Computed properties of Al2Sc2InGa2N7 (Imm2)

This crystal was modelled from Y2Sc2In3N7 (Imm2; itself made from ScN by substitution) by replacing 66.7% of the In by Ga in an ordered pattern, then replacing Y by Al.

How was it computed?
Structure relaxed by r2SCAN in our DFT code. Also run on that structure: the hybrid HSE06 (our DFT code). Relaxed separately: PBEsol (our DFT code).

Computing times, on virtual CPUs of a shared Intel Xeon (Granite Rapids) server
Method | k-points | One run
r2SCAN (our DFT code) | 8×8×8 | 3.9 min on 2 CPUs
r2SCAN (VASP) | 8×8×8 | not given
PBEsol (our DFT code) | 8×8×8 | 2.6 min on 2 CPUs
LAK (VASP) | 8×8×8 | not given
HSE06 (our DFT code) | 4×4×4 | 4.5 min on 2 CPUs
One run is the wall time to compute the 14-atom cell from scratch, at fixed geometry with those k-points, plus any analysis of its bands, orbitals and charges, which differs between methods.

A machine-learned potential finds that this structure, once disturbed, distorts and gains at least 14 meV per atom. In r2SCAN, the conduction edge lies off the points of symmetry and was only roughly located, which at times puts the electron mass 10% or more off.

Where are the atoms?
The crystal is orthorhombic (Imm2). Its primitive cell in extended XYZ format, in Å:
14
Lattice="0 -3.0541 0 0 0 4.3742 -10.7126 1.5271 -2.1871" pbc="T T T"
N -7.548 -1.527 0
N -4.659 -1.527 0
N -1.476 -1.527 0
N -9.322 0 2.187
N -6.17 0 2.187
N -3.094 0 2.187
N -10.522 -1.527 0
Sc -7.705 -1.527 2.187
Sc -4.625 -1.527 2.187
Al -10.654 -1.527 2.187
Al -6.155 0 0
In -1.49 -1.527 2.187
Ga -9.164 0 0
Ga -3.115 0 0

What is known of its stability?
At 0 K, the machine-learned potential PET-OMAD-S finds it unstable, with imaginary vibration at the zone centre (down to 161i cm⁻¹).

What does the calculation predict?
Method | Band gap (eV) | Formation energy (eV/atom) | Volume per atom (Å³) | Harmonic-mean electron mass (m_e)
r2SCAN | 1.81 | −0.944 | 10.22 | 0.592
HSE06 | 2.50 | n/a | n/a | n/a
PBEsol | 1.26 | −0.874 | 10.17 | 0.519

In r2SCAN the gap is indirect; the valence edge is mainly N p.